Monoclinic Fe6Co from first principles

The starting structure is that of Fe (Im-3m), with 1/7 of the Fe replaced by Co in one ordered arrangement.

Structure relaxed by PBE in the program VASP. Relaxed separately: the machine-learned potential PET-OMat-S.

Computing times, on virtual CPUs of a shared server
Method | k-points | One run
PBE (VASP) | 15×9×9 | 3.5 min on 12 CPUs
PET-OMat-S | n/a | under 1 s on 1 CPU
One run is the wall time to compute the 7-atom cell from scratch, at fixed geometry with those k-points, plus any analysis of its bands, orbitals and charges, which differs between methods.

The density of states is a broadened average over interpolated bands, and can be 20% or more from the value at the Fermi level itself. The spins were started parallel, and another order may lie lower. The k-mesh alone can make changes of about 3% in the density of states, so its trend here is hardly resolved.

Property | PBE | PET-OMat-S
Formation energy (eV/atom) | −0.014 | −0.013
Spin moment per atom (μB) | 2.31 | n/a
Volume per atom (Å³) | 11.49 | 11.48
Bulk modulus (GPa) | n/a | 143
Density of states at E_F (states/eV per atom) | 0.75 | n/a

It has no band gap in PBE, and the states at the Fermi level are mainly Fe d. The force field MEAM disagrees on the bulk modulus, giving 185 GPa.

At 0 K, PET-OMat-S finds no imaginary vibration in a supercell of 56 atoms.

data_Fe6Co
_symmetry_space_group_name_H-M 'C2/m'
_symmetry_Int_Tables_number 12
_cell_length_a 16.343
_cell_length_b 4.02
_cell_length_c 2.462
_cell_angle_alpha 90
_cell_angle_beta 95.75
_cell_angle_gamma 90
loop_
_atom_site_label
_atom_site_fract_x
_atom_site_fract_y
_atom_site_fract_z
Fe1 0.2138 0 0.142
Fe2 0.3575 0 0.5762
Fe3 0.071 0 0.717
Co1 0 0.5 0